Relaxed structures: MnPt12In3

One point defect at a time was put into MnPt12In3: In vacancy (site 1 of 2); In vacancy (site 2 of 2); Mn-on-In antisite (site 2 of 2). The perfect cell has 32 atoms. Its lattice was held, and the atoms relaxed.

MnPt12In3 (P4/mmm), spin-polarized, relaxed in PBEsol:
{"group": "P4/mmm", "cell": {"a": 3.967, "c": 15.818}, "sites": [["In", "1b", 0, 0, 0.5], ["In", "2g", 0, 0, 0.2462], ["Mn", "1a", 0, 0, 0], ["Pt", "1c", 0.5, 0.5, 0], ["Pt", "1d", 0.5, 0.5, 0.5], ["Pt", "2h", 0.5, 0.5, 0.2453], ["Pt", "4i", 0, 0.5, 0.1177], ["Pt", "4i", 0, 0.5, 0.3727]]}

A neutral In vacancy (site 1 of 2) in MnPt12In3 (P4/mmm), 32-atom cell, spin-polarized, relaxed in PBEsol:
{"group": "I4/mmm", "cell": {"a": 5.611, "c": 31.635}, "sites": [["In", "2b", 0, 0, 0.5], ["In", "4e", 0, 0, 0.1254], ["In", "4e", 0, 0, 0.3763], ["Mn", "4e", 0, 0, 0.2498], ["Pt", "4c", 0, 0.5, 0], ["Pt", "4d", 0, 0.5, 0.25], ["Pt", "8g", 0, 0.5, 0.1258], ["Pt", "16m", 0.2454, 0.2454, 0.0607], ["Pt", "16m", 0.2494, 0.2494, 0.3097]]}

A neutral In vacancy (site 2 of 2) in MnPt12In3 (P4/mmm), 32-atom cell, spin-polarized, relaxed in PBEsol:
{"group": "I4mm", "cell": {"a": 5.611, "c": 31.635}, "sites": [["In", "2a", 0, 0, 0.2485], ["In", "2a", 0, 0, 0.3768], ["In", "2a", 0, 0, 0.623], ["In", "2a", 0, 0, 0.7465], ["In", "2a", 0, 0, 0.8769], ["Mn", "2a", 0, 0, 0.0017], ["Mn", "2a", 0, 0, 0.5029], ["Pt", "4b", 0, 0.5, 0.0019], ["Pt", "4b", 0, 0.5, 0.1228], ["Pt", "4b", 0, 0.5, 0.2483], ["Pt", "4b", 0, 0.5, 0.3775], ["Pt", "8c", 0.2449, 0.2449, 0.0617], ["Pt", "8c", 0.245, 0.245, 0.1834], ["Pt", "8c", 0.2494, 0.2494, 0.8126], ["Pt", "8c", 0.2499, 0.2499, 0.9423]]}

A neutral Mn-on-In antisite (site 2 of 2) in MnPt12In3 (P4/mmm), 32-atom cell, spin-polarized, relaxed in PBEsol:
{"group": "I4mm", "cell": {"a": 5.611, "c": 31.635}, "sites": [["In", "2a", 0, 0, 0.2496], ["In", "2a", 0, 0, 0.3768], ["In", "2a", 0, 0, 0.6229], ["In", "2a", 0, 0, 0.7484], ["In", "2a", 0, 0, 0.8771], ["Mn", "2a", 0, 0, 0.0007], ["Mn", "2a", 0, 0, 0.1232], ["Mn", "2a", 0, 0, 0.5011], ["Pt", "4b", 0, 0.5, 0.0011], ["Pt", "4b", 0, 0.5, 0.1227], ["Pt", "4b", 0, 0.5, 0.2488], ["Pt", "4b", 0, 0.5, 0.3775], ["Pt", "8c", 0.2462, 0.2462, 0.1844], ["Pt", "8c", 0.2463, 0.2463, 0.0607], ["Pt", "8c", 0.2496, 0.2496, 0.8131], ["Pt", "8c", 0.2497, 0.2497, 0.4418]]}
